Relaxed structures: ZnHgSTe

Superlattices of ZnHgSTe and PbHgSTe were built with (0001) interfaces. Each has n planes of Zn and then n of Pb, and n was varied. Indices refer to the conventional cell of the ordered crystal (P3m1). Each stands free: its atoms and lattice relaxed, so the two kinds of layer share one in-plane lattice. The two pure crystals are given unstrained, in the same structure.

ZnPbHg2S2Te2 (P3m1), 1 + 1 superlattice, unstable to distortion according to a learned potential, relaxed in PBE (VASP):
{"group": "P3m1", "cell": {"a": 4.35, "c": 15.465}, "sites": [["Hg", "1b", "1/3", "2/3", 0.2333], ["Hg", "1b", "1/3", "2/3", 0.7858], ["Pb", "1a", 0, 0, 0.4826], ["S", "1a", 0, 0, 0.284], ["S", "1a", 0, 0, 0.8322], ["Te", "1b", "1/3", "2/3", 0.0447], ["Te", "1b", "1/3", "2/3", 0.5954], ["Zn", "1a", 0, 0, 0.988]]}

ZnPbHg2S2Te2 (P3m1), 2 + 2 superlattice, unstable to distortion according to a learned potential, relaxed in r2SCAN (VASP):
{"group": "P3m1", "cell": {"a": 4.294, "c": 30.78}, "sites": [["Hg", "1b", "1/3", "2/3", 0.1033], ["Hg", "1b", "1/3", "2/3", 0.3804], ["Hg", "1b", "1/3", "2/3", 0.6563], ["Hg", "1b", "1/3", "2/3", 0.8787], ["Pb", "1a", 0, 0, 0.2289], ["Pb", "1a", 0, 0, 0.5046], ["S", "1a", 0, 0, 0.1285], ["S", "1a", 0, 0, 0.4041], ["S", "1a", 0, 0, 0.6792], ["S", "1a", 0, 0, 0.9035], ["Te", "1b", "1/3", "2/3", 0.0094], ["Te", "1b", "1/3", "2/3", 0.2857], ["Te", "1b", "1/3", "2/3", 0.5614], ["Te", "1b", "1/3", "2/3", 0.785], ["Zn", "1a", 0, 0, 0.7564], ["Zn", "1a", 0, 0, 0.9806]]}

ZnPbHg2S2Te2 (P3m1), 2 + 2 superlattice, unstable to distortion according to a learned potential, relaxed in PBE (VASP):
{"group": "P3m1", "cell": {"a": 4.346, "c": 31.0}, "sites": [["Hg", "1b", "1/3", "2/3", 0.1042], ["Hg", "1b", "1/3", "2/3", 0.3805], ["Hg", "1b", "1/3", "2/3", 0.6557], ["Hg", "1b", "1/3", "2/3", 0.8788], ["Pb", "1a", 0, 0, 0.2291], ["Pb", "1a", 0, 0, 0.5041], ["S", "1a", 0, 0, 0.1293], ["S", "1a", 0, 0, 0.4042], ["S", "1a", 0, 0, 0.6787], ["S", "1a", 0, 0, 0.9036], ["Te", "1b", "1/3", "2/3", 0.0099], ["Te", "1b", "1/3", "2/3", 0.2853], ["Te", "1b", "1/3", "2/3", 0.5604], ["Te", "1b", "1/3", "2/3", 0.7849], ["Zn", "1a", 0, 0, 0.7563], ["Zn", "1a", 0, 0, 0.9809]]}

ZnPbHg2S2Te2 (P3m1), 3 + 3 superlattice, unstable to distortion according to a learned potential, relaxed in r2SCAN (VASP):
{"group": "P3m1", "cell": {"a": 4.29, "c": 46.285}, "sites": [["Hg", "1b", "1/3", "2/3", 0.0598], ["Hg", "1b", "1/3", "2/3", 0.2448], ["Hg", "1b", "1/3", "2/3", 0.4295], ["Hg", "1b", "1/3", "2/3", 0.6133], ["Hg", "1b", "1/3", "2/3", 0.761], ["Hg", "1b", "1/3", "2/3", 0.9098], ["Pb", "1a", 0, 0, 0.1436], ["Pb", "1a", 0, 0, 0.3281], ["Pb", "1a", 0, 0, 0.5124], ["S", "1a", 0, 0, 0.0767], ["S", "1a", 0, 0, 0.2599], ["S", "1a", 0, 0, 0.4444], ["S", "1a", 0, 0, 0.6289], ["S", "1a", 0, 0, 0.7779], ["S", "1a", 0, 0, 0.9271], ["Te", "1b", "1/3", "2/3", 0.1813], ["Te", "1b", "1/3", "2/3", 0.3657], ["Te", "1b", "1/3", "2/3", 0.5502], ["Te", "1b", "1/3", "2/3", 0.6991], ["Te", "1b", "1/3", "2/3", 0.8481], ["Te", "1b", "1/3", "2/3", 0.9975], ["Zn", "1a", 0, 0, 0.68], ["Zn", "1a", 0, 0, 0.8289], ["Zn", "1a", 0, 0, 0.978]]}

ZnPbHg2S2Te2 (P3m1), 3 + 3 superlattice, unstable to distortion according to a learned potential, relaxed in PBE (VASP):
{"group": "P3m1", "cell": {"a": 4.344, "c": 46.599}, "sites": [["Hg", "1b", "1/3", "2/3", 0.0606], ["Hg", "1b", "1/3", "2/3", 0.245], ["Hg", "1b", "1/3", "2/3", 0.4295], ["Hg", "1b", "1/3", "2/3", 0.6131], ["Hg", "1b", "1/3", "2/3", 0.761], ["Hg", "1b", "1/3", "2/3", 0.9102], ["Pb", "1a", 0, 0, 0.1438], ["Pb", "1a", 0, 0, 0.3281], ["Pb", "1a", 0, 0, 0.5119], ["S", "1a", 0, 0, 0.0775], ["S", "1a", 0, 0, 0.2601], ["S", "1a", 0, 0, 0.4443], ["S", "1a", 0, 0, 0.6279], ["S", "1a", 0, 0, 0.7778], ["S", "1a", 0, 0, 0.9274], ["Te", "1b", "1/3", "2/3", 0.1811], ["Te", "1b", "1/3", "2/3", 0.3653], ["Te", "1b", "1/3", "2/3", 0.5492], ["Te", "1b", "1/3", "2/3", 0.6987], ["Te", "1b", "1/3", "2/3", 0.8483], ["Te", "1b", "1/3", "2/3", 0.9981], ["Zn", "1a", 0, 0, 0.6795], ["Zn", "1a", 0, 0, 0.829], ["Zn", "1a", 0, 0, 0.9784]]}

PbHgSTe (P3m1), unstable to distortion according to a learned potential, relaxed in r2SCAN (VASP):
{"group": "P3m1", "cell": {"a": 4.289, "c": 8.777}, "sites": [["Hg", "1a", 0, 0, 0.5198], ["Pb", "1b", "1/3", "2/3", 0.973], ["S", "1b", "1/3", "2/3", 0.5846], ["Te", "1a", 0, 0, 0.1686]]}
